Relaxed structures: Zn2SiO4

In Zn2SiO4, every Si atom was replaced by Ge or Sn. Each began in the structure of Zn2SiO4, and the atoms and the lattice relaxed within its symmetry.

Zn2SiO4 (I-42m), relaxed in AM05+U (VASP):
{"group": "I-42m", "cell": {"a": 4.581, "c": 7.722}, "sites": [["O", "8i", 0.2052, 0.2052, 0.8754], ["Si", "2a", 0, 0, 0], ["Zn", "4d", 0, 0.5, 0.25]]}

Zn2GeO4 (I-42m), relaxed in r2SCAN (our DFT code):
{"group": "I-42m", "cell": {"a": 4.744, "c": 8.137}, "sites": [["Ge", "2a", 0, 0, 0], ["O", "8i", 0.2119, 0.2119, 0.8733], ["Zn", "4d", 0, 0.5, 0.25]]}

Zn2GeO4 (I-42m), relaxed in PBEsol (our DFT code):
{"group": "I-42m", "cell": {"a": 4.73, "c": 8.176}, "sites": [["Ge", "2a", 0, 0, 0], ["O", "8i", 0.214, 0.214, 0.8734], ["Zn", "4d", 0, 0.5, 0.25]]}

Zn2GeO4 (I-42m), relaxed in AM05+U (VASP):
{"group": "I-42m", "cell": {"a": 4.578, "c": 8.317}, "sites": [["Ge", "2a", 0, 0, 0], ["O", "8i", 0.2189, 0.2189, 0.869], ["Zn", "4d", 0, 0.5, 0.25]]}

Zn2GeO4 (I-42m), relaxed in HSE06 (VASP):
{"group": "I-42m", "cell": {"a": 4.78, "c": 8.178}, "sites": [["Ge", "2a", 0, 0, 0], ["O", "8i", 0.2085, 0.2085, 0.8729], ["Zn", "4d", 0, 0.5, 0.25]]}

Zn2GeO4 (I-42m), relaxed in LDA (SIESTA):
{"group": "I-42m", "cell": {"a": 4.672, "c": 8.099}, "sites": [["Ge", "2a", 0, 0, 0], ["O", "8i", 0.2194, 0.2194, 0.8754], ["Zn", "4d", 0, 0.5, 0.25]]}

Zn2SnO4 (I-42m), relaxed in r2SCAN (our DFT code):
{"group": "I-42m", "cell": {"a": 4.577, "c": 9.516}, "sites": [["O", "8i", 0.2312, 0.2312, 0.8665], ["Sn", "2a", 0, 0, 0], ["Zn", "4d", 0, 0.5, 0.25]]}

Zn2SnO4 (I-42m), relaxed in PBEsol (our DFT code):
{"group": "I-42m", "cell": {"a": 4.579, "c": 9.49}, "sites": [["O", "8i", 0.233, 0.233, 0.8665], ["Sn", "2a", 0, 0, 0], ["Zn", "4d", 0, 0.5, 0.25]]}

Zn2SnO4 (I-42m), relaxed in HSE06 (VASP):
{"group": "I-42m", "cell": {"a": 4.654, "c": 9.449}, "sites": [["O", "8i", 0.2259, 0.2259, 0.8657], ["Sn", "2a", 0, 0, 0], ["Zn", "4d", 0, 0.5, 0.25]]}

Zn2SnO4 (I-42m), relaxed in LDA (SIESTA):
{"group": "I-42m", "cell": {"a": 4.448, "c": 9.619}, "sites": [["O", "8i", 0.2416, 0.2416, 0.8688], ["Sn", "2a", 0, 0, 0], ["Zn", "4d", 0, 0.5, 0.25]]}

Zn2GeO4 (I-42m), held on the lattice of Zn2SiO4, relaxed in r2SCAN (our DFT code):
{"group": "I-42m", "cell": {"a": 4.727, "c": 7.693}, "sites": [["Ge", "2a", 0, 0, 0], ["O", "8i", 0.218, 0.218, 0.8756], ["Zn", "4d", 0, 0.5, 0.25]]}

Zn2GeO4 (I-42m), held on the lattice of Zn2SiO4, relaxed in PBEsol (our DFT code):
{"group": "I-42m", "cell": {"a": 4.716, "c": 7.72}, "sites": [["Ge", "2a", 0, 0, 0], ["O", "8i", 0.2204, 0.2204, 0.876], ["Zn", "4d", 0, 0.5, 0.25]]}

Zn2GeO4 (I-42m), held on the lattice of Zn2SiO4, relaxed in HSE06 (VASP):
{"group": "I-42m", "cell": {"a": 4.759, "c": 7.738}, "sites": [["Ge", "2a", 0, 0, 0], ["O", "8i", 0.2143, 0.2143, 0.8747], ["Zn", "4d", 0, 0.5, 0.25]]}

Zn2GeO4 (I-42m), held on the lattice of Zn2SiO4, relaxed in LDA (SIESTA):
{"group": "I-42m", "cell": {"a": 4.663, "c": 7.605}, "sites": [["Ge", "2a", 0, 0, 0], ["O", "8i", 0.2271, 0.2271, 0.8795], ["Zn", "4d", 0, 0.5, 0.25]]}
